Relaxed structures: KO3Cl

In KO3Cl, every O atom was replaced by S or Se. Each began in the structure of KO3Cl, and the atoms and the lattice relaxed within its symmetry.

KS3Cl (R3m), unstable to distortion according to a learned potential, relaxed in PBE+D3(BJ) (Quantum ESPRESSO):
{"group": "R3m", "cell": {"a": 7.172, "c": 9.458}, "sites": [["Cl", "3a", 0, 0, 0.3643], ["K", "3a", 0, 0, 0.0537], ["S", "9b", 0.1976, 0.0988, 0.737]]}

KSe3Cl (R3m), unstable to distortion according to a learned potential, relaxed in PBE+D3(BJ) (Quantum ESPRESSO):
{"group": "R3m", "cell": {"a": 7.445, "c": 9.563}, "sites": [["Cl", "3a", 0, 0, 0.3649], ["K", "3a", 0, 0, 0.0561], ["Se", "9b", 0.218, 0.109, 0.736]]}

KSe3Cl (R3m), unstable to distortion according to a learned potential, relaxed in LDA (CP2K):
{"group": "R3m", "cell": {"a": 7.328, "c": 9.3}, "sites": [["Cl", "3a", 0, 0, 0.3669], ["K", "3a", 0, 0, 0.054], ["Se", "9b", 0.2207, 0.1103, 0.7361]]}
